Relaxed structures: Zr3Ir2PdAl3

Films of Zr3Ir2PdAl3 with (10-10) faces were cut to different thicknesses. Each has the bulk's composition, and bare surfaces. Indices refer to the conventional cell of the ordered crystal (P-62m). The in-plane lattice was held at the bulk's, and all atoms relaxed.

The (10-10) surface of Zr3Ir2PdAl3 (P-62m), 6.2 Å film, relaxed in r2SCAN:
9
Lattice="7.1347 0 0 0 3.5577 0 0 0 18.0408" pbc="T T F"
Zr 5.178 0 6.664
Ir 7.085 1.779 7.107
Al 2.574 1.779 7.339
Zr 0.626 0 9.02
Pd 3.568 0 9.02
Al 5.373 1.779 9.02
Al 2.574 1.779 10.702
Ir 7.085 1.779 10.933
Zr 5.178 0 11.377

The (10-10) surface of Zr3Ir2PdAl3 (P-62m), 6.2 Å film, relaxed in PBEsol:
9
Lattice="7.1104 0 0 0 3.5178 0 0 0 18.0408" pbc="T T F"
Zr 5.159 0 6.676
Ir 7.066 1.759 7.109
Al 2.565 1.759 7.318
Zr 0.625 0 9.02
Pd 3.547 0 9.02
Al 5.356 1.759 9.02
Al 2.565 1.759 10.723
Ir 7.066 1.759 10.931
Zr 5.159 0 11.365

The (10-10) surface of Zr3Ir2PdAl3 (P-62m), 12.3 Å film, relaxed in r2SCAN:
18
Lattice="7.1347 0 0 0 3.5577 0 0 0 24.2005" pbc="T T F"
Zr 5.153 0 6.688
Ir 7.078 1.779 7.094
Al 2.583 1.779 7.214
Zr 0.64 0 8.992
Pd 3.558 0 8.999
Al 5.389 1.779 9.07
Al 2.662 1.779 10.601
Ir 0.005 1.779 11.056
Zr 5.039 0 11.57
Zr 1.472 0 12.631
Ir 3.572 1.779 13.144
Al 6.229 1.779 13.6
Al 1.822 1.779 15.13
Zr 4.207 0 15.208
Pd 7.125 0 15.201
Al 6.15 1.779 16.987
Ir 3.511 1.779 17.106
Zr 1.585 0 17.513

The (10-10) surface of Zr3Ir2PdAl3 (P-62m), 12.3 Å film, relaxed in PBEsol:
18
Lattice="7.1104 0 0 0 3.5178 0 0 0 24.2005" pbc="T T F"
Zr 5.152 0 6.707
Ir 7.066 1.759 7.11
Al 2.571 1.759 7.213
Zr 0.642 0 9.006
Pd 3.54 0 8.998
Al 5.376 1.759 9.078
Al 2.642 1.759 10.614
Ir 7.109 1.759 11.064
Zr 5.008 0 11.557
Zr 1.453 0 12.643
Ir 3.554 1.759 13.136
Al 6.197 1.759 13.587
Al 1.82 1.759 15.122
Zr 4.198 0 15.195
Pd 7.095 0 15.202
Al 6.127 1.759 16.988
Ir 3.511 1.759 17.09
Zr 1.597 0 17.494

The (10-10) surface of Zr3Ir2PdAl3 (P-62m), 18.5 Å film, relaxed in r2SCAN:
27
Lattice="7.1347 0 0 0 3.5577 0 0 0 30.3603" pbc="T T F"
Zr 5.152 0 6.682
Ir 7.075 1.779 7.087
Al 2.578 1.779 7.206
Zr 0.634 0 8.991
Pd 3.555 0 8.989
Al 5.387 1.779 9.061
Al 2.65 1.779 10.586
Ir 0.002 1.779 11.051
Zr 5.03 0 11.556
Zr 1.483 0 12.631
Ir 3.576 1.779 13.128
Al 6.23 1.779 13.587
Pd 0.009 0 15.18
Zr 4.202 0 15.18
Al 1.835 1.779 15.18
Al 6.23 1.779 16.773
Ir 3.576 1.779 17.232
Zr 1.483 0 17.73
Zr 5.03 0 18.804
Ir 0.002 1.779 19.309
Al 2.65 1.779 19.774
Al 5.387 1.779 21.299
Zr 0.634 0 21.37
Pd 3.555 0 21.371
Al 2.578 1.779 23.154
Ir 7.075 1.779 23.274
Zr 5.152 0 23.679

The (10-10) surface of Zr3Ir2PdAl3 (P-62m), 18.5 Å film, relaxed in PBEsol:
27
Lattice="7.1104 0 0 0 3.5178 0 0 0 30.3603" pbc="T T F"
Zr 5.151 0 6.712
Ir 7.063 1.759 7.112
Al 2.566 1.759 7.214
Zr 0.638 0 9.013
Pd 3.54 0 8.997
Al 5.376 1.759 9.082
Al 2.633 1.759 10.608
Ir 7.109 1.759 11.069
Zr 5 0 11.554
Zr 1.47 0 12.651
Ir 3.559 1.759 13.131
Al 6.2 1.759 13.581
Pd 0.007 0 15.18
Zr 4.199 0 15.18
Al 1.84 1.759 15.18
Al 6.2 1.759 16.779
Ir 3.559 1.759 17.229
Zr 1.47 0 17.709
Zr 5 0 18.806
Ir 7.109 1.759 19.291
Al 2.633 1.759 19.752
Zr 0.638 0 21.347
Al 5.376 1.759 21.278
Pd 3.54 0 21.363
Al 2.566 1.759 23.146
Ir 7.063 1.759 23.248
Zr 5.151 0 23.648
